Relaxed structures: YbBr2

Films of YbBr2 were cut with (001), (010) or (110) faces. Each has the bulk's composition, and bare surfaces. The in-plane lattice was held at the bulk's, and all atoms relaxed.

YbBr2 (Pbcn), relaxed in HSE06:
{"group": "Pbcn", "cell": {"a": 6.734, "b": 8.244, "c": 7.408}, "sites": [["Br", "8d", 0.2388, 0.1104, 0.0787], ["Yb", "4c", 0, 0.1485, 0.75]]}

YbBr2 (Pbcn), relaxed in PBEsol:
{"group": "Pbcn", "cell": {"a": 6.532, "b": 8.059, "c": 7.165}, "sites": [["Br", "8d", 0.2457, 0.1108, 0.0783], ["Yb", "4c", 0, 0.1426, 0.75]]}

YbBr2 (Pbcn), relaxed in r2SCAN:
{"group": "Pbcn", "cell": {"a": 6.604, "b": 8.158, "c": 7.269}, "sites": [["Br", "8d", 0.2435, 0.1123, 0.0791], ["Yb", "4c", 0, 0.1432, 0.75]]}

The (001) surface of YbBr2 (Pbcn), 10.8 Å film, relaxed in HSE06:
18
Lattice="6.7312 0 0 0 8.2448 0 0 0 22.637" pbc="T T F"
Br 1.876 0.722 6.349
Br 1.489 4.844 6.349
Yb 3.108 2.906 7.688
Yb 0.257 7.029 7.688
Br 5.271 1.034 8.734
Br 4.825 5.157 8.734
Br 1.691 3.285 10.153
Br 1.675 7.407 10.153
Yb 0 1.24 11.318
Yb 3.366 5.362 11.318
Br 5.04 3.285 12.484
Br 5.056 7.407 12.484
Br 1.46 1.034 13.903
Br 1.906 5.157 13.903
Yb 3.623 2.906 14.949
Yb 6.474 7.029 14.949
Br 4.855 0.722 16.288
Br 5.242 4.844 16.288

The (001) surface of YbBr2 (Pbcn), 10.8 Å film, relaxed in PBEsol:
18
Lattice="6.5262 0 0 0 8.0592 0 0 0 22.637" pbc="T T F"
Br 1.772 0.75 6.465
Br 1.491 4.779 6.465
Yb 3.005 2.853 7.819
Yb 0.258 6.883 7.819
Br 5.063 0.978 8.828
Br 4.727 5.008 8.828
Br 1.563 3.219 10.18
Br 1.7 7.248 10.18
Yb 0 1.148 11.318
Yb 3.263 5.177 11.318
Br 4.964 3.219 12.457
Br 4.826 7.248 12.457
Br 1.463 0.978 13.809
Br 1.8 5.008 13.809
Yb 3.521 2.853 14.818
Yb 6.268 6.883 14.818
Br 4.754 0.75 16.172
Br 5.035 4.779 16.172

The (001) surface of YbBr2 (Pbcn), 10.8 Å film, relaxed in r2SCAN:
18
Lattice="6.6052 0 0 0 8.1572 0 0 0 22.637" pbc="T T F"
Br 1.816 0.752 6.422
Br 1.486 4.831 6.422
Yb 3.051 2.896 7.764
Yb 0.252 6.974 7.764
Br 5.132 1.011 8.792
Br 4.776 5.09 8.792
Br 1.621 3.23 10.175
Br 1.682 7.309 10.175
Yb 0 1.173 11.318
Yb 3.303 5.252 11.318
Br 4.984 3.23 12.462
Br 4.923 7.309 12.462
Br 1.473 1.011 13.845
Br 1.829 5.09 13.845
Yb 3.554 2.896 14.873
Yb 6.353 6.974 14.873
Br 4.789 0.752 16.215
Br 5.119 4.831 16.215

The (010) surface of YbBr2 (Pbcn), 8.1 Å film, relaxed in HSE06:
12
Lattice="7.4089 0 0 0 6.7312 0 0 0 19.273" pbc="T T F"
Br 0.278 1.679 6.329
Br 3.427 5.052 6.329
Yb 5.557 0 7.208
Yb 1.852 3.366 8.113
Br 4.183 1.776 8.901
Br 6.931 4.955 8.901
Br 0.478 1.776 10.372
Br 3.226 4.955 10.372
Yb 5.557 3.366 11.16
Yb 1.852 0 12.065
Br 3.982 1.679 12.944
Br 7.131 5.052 12.944

The (010) surface of YbBr2 (Pbcn), 8.1 Å film, relaxed in PBEsol:
12
Lattice="7.1726 0 0 0 6.5262 0 0 0 19.273" pbc="T T F"
Br 0.288 1.631 6.364
Br 3.298 4.895 6.364
Yb 5.379 0 7.261
Yb 1.793 3.263 8.139
Br 4.048 1.706 8.951
Br 6.71 4.82 8.951
Br 0.462 1.706 10.322
Br 3.124 4.82 10.322
Yb 5.379 3.263 11.134
Yb 1.793 0 12.012
Br 3.874 1.631 12.909
Br 6.885 4.895 12.909

The (010) surface of YbBr2 (Pbcn), 8.1 Å film, relaxed in r2SCAN:
12
Lattice="7.2685 0 0 0 6.6052 0 0 0 19.273" pbc="T T F"
Br 0.307 1.649 6.347
Br 3.327 4.956 6.347
Yb 5.451 0 7.193
Yb 1.817 3.303 8.15
Br 4.121 1.73 8.902
Br 6.781 4.875 8.902
Br 0.487 1.73 10.371
Br 3.147 4.875 10.371
Yb 5.451 3.303 11.123
Yb 1.817 0 12.08
Br 3.941 1.649 12.926
Br 6.962 4.956 12.926

The (110) surface of YbBr2 (Pbcn), 10.1 Å film, relaxed in HSE06:
24
Lattice="7.4089 0 0 0 10.6435 0 0 0 21.6837" pbc="T T F"
Br 6.925 4.094 6.41
Br 4.189 9.416 6.41
Br 3.073 2.617 7.419
Br 0.631 7.939 7.419
Yb 1.691 5.214 7.796
Yb 2.014 10.535 7.796
Yb 5.565 3.348 8.797
Yb 5.549 8.669 8.797
Br 6.834 0.695 8.853
Br 4.279 6.017 8.853
Br 0.47 4.487 10.266
Br 3.235 9.809 10.266
Br 4.174 2.85 11.418
Br 6.939 8.172 11.418
Br 0.575 1.32 12.831
Br 3.129 6.642 12.831
Yb 1.86 3.989 12.887
Yb 1.844 9.311 12.887
Yb 5.395 2.123 13.888
Yb 5.718 7.445 13.888
Br 6.778 4.72 14.265
Br 4.335 10.042 14.265
Br 3.22 3.243 15.274
Br 0.484 8.564 15.274

The (110) surface of YbBr2 (Pbcn), 10.1 Å film, relaxed in PBEsol:
24
Lattice="7.1726 0 0 0 10.3702 0 0 0 21.6837" pbc="T T F"
Br 6.681 3.994 6.486
Br 4.078 9.18 6.486
Br 2.953 2.533 7.463
Br 0.634 7.718 7.463
Yb 1.61 5.05 7.927
Yb 1.977 10.235 7.927
Yb 5.361 3.268 8.823
Yb 5.398 8.453 8.823
Br 6.624 0.694 8.946
Br 4.135 5.879 8.946
Br 0.398 4.373 10.327
Br 3.188 9.558 10.327
Br 3.985 2.775 11.357
Br 6.774 7.96 11.357
Br 0.549 1.269 12.738
Br 3.037 6.454 12.738
Yb 1.774 3.88 12.861
Yb 1.812 9.065 12.861
Yb 5.196 2.098 13.757
Yb 5.563 7.284 13.757
Br 6.539 4.616 14.22
Br 4.22 9.801 14.22
Br 3.095 3.154 15.198
Br 0.492 8.339 15.198

The (110) surface of YbBr2 (Pbcn), 10.1 Å film, relaxed in r2SCAN:
24
Lattice="7.2685 0 0 0 10.4961 0 0 0 21.6837" pbc="T T F"
Br 6.776 4.047 6.442
Br 4.126 9.295 6.442
Br 3.003 2.566 7.453
Br 0.632 7.814 7.453
Yb 1.645 5.125 7.867
Yb 1.989 10.373 7.867
Yb 5.446 3.317 8.811
Yb 5.457 8.565 8.811
Br 6.706 0.71 8.906
Br 4.197 5.958 8.906
Br 0.438 4.425 10.302
Br 3.196 9.673 10.302
Br 4.072 2.81 11.381
Br 6.831 8.058 11.381
Br 0.563 1.278 12.778
Br 3.072 6.526 12.778
Yb 1.812 3.919 12.872
Yb 1.822 9.167 12.872
Yb 5.279 2.111 13.817
Yb 5.624 7.359 13.817
Br 6.637 4.669 14.231
Br 4.266 9.917 14.231
Br 3.142 3.188 15.242
Br 0.492 8.436 15.242
